Crystal record: TbMn4Ni (P-62m)

The starting structure is that of Mg4LaCu (P-62m), with La replaced by Tb, Mg replaced by Mn, and Cu replaced by Ni.

VASP relaxed the atoms and the lattice in PBE, with PBE PAW potentials (Mn_pv, Ni_pv, Tb_3), a 520 eV cutoff, Gaussian smearing of 0.1 eV and 4×4×7 k-points along the computed cell's own vectors. The spins are collinear and spin–orbit coupling is left out, so no moment has an orbital part. An atom's moment is the part within a sphere round it, so the atoms' moments needn't add up to the cell's. In a test, such moments on V to Ni lay typically 0.2 to 0.4 μB from measured ordered moments.

Computing times, on virtual CPUs of a shared server
Method | k-points | Work | Runs | Total CPU time
PBE (VASP) | 4×4×7 | 1 cell of 18 atoms, relaxed | 6 | 5.6 h
A total includes any relaxation, mostly from another method's geometry, and further runs for band edges, spin states, other properties or references, whose cells and meshes can differ.

The 4f electrons of Tb are frozen in the core, as in Tb³⁺, so no computed moment includes theirs. By Hund's rules the free ion has 9 μB, from spin and orbit together, and a crystal's field can lower that. The PBE formation energy is against the pure elements, each relaxed by the same method, and has no fitted corrections. In a test on known compounds, such values lay typically 0.05 eV per atom from measured enthalpies, and over 0.18 in one case of ten.

Property | Method and value
Net spin moment of the 18-atom cell, without the 4f electrons of Tb | PBE gives 40.84 μB
Formation energy | PBE gives 0.215 eV/atom
Volume | PBE gives 15.85 Å³ per atom

In PBE the state given has parallel spins, and no gap or one of under 0.1 eV. Its spins started with sizes of 4 μB on Mn and 1.5 μB on Ni. The crystal was relaxed from a start with parallel spins. No other order was tried, so the true one is left open. The relaxation kept the symmetry of the atoms and their starting spins. Any distortions of under 0.02 Å were then averaged out.

As the formation energy is positive, the crystal is unstable against its elements in this method.

The crystal is hexagonal (P-62m). Its 18-atom cell in POSCAR format:
TbMn4Ni
1.0
9.0506 0 0
-4.5253 7.8381 0
0 0 4.0209
Mn Ni Tb
12 3 3
Direct
0.5212 0.8257 0.5
0.3045 0.4788 0.5
0.4788 0.3045 0.5
0.6955 0.1743 0.5
0.8325 0.8325 0.5
0 0.1675 0.5
0.1675 0 0.5
0.1743 0.6955 0.5
0 0.735 0
0.8257 0.5212 0.5
0.265 0.265 0
0.735 0 0
0 0 0
0.6667 0.3333 0
0.3333 0.6667 0
0 0.3955 0
0.3955 0 0
0.6045 0.6045 0

Spin moments in μB, without the 4f electrons of Tb, in the same order of atoms:
PBE: 3.22 3.22 3.22 3.22 3.28 3.28 3.28 3.22 3.22 3.22 3.22 3.22 0.71 0.50 0.50 −0.29 −0.29 −0.29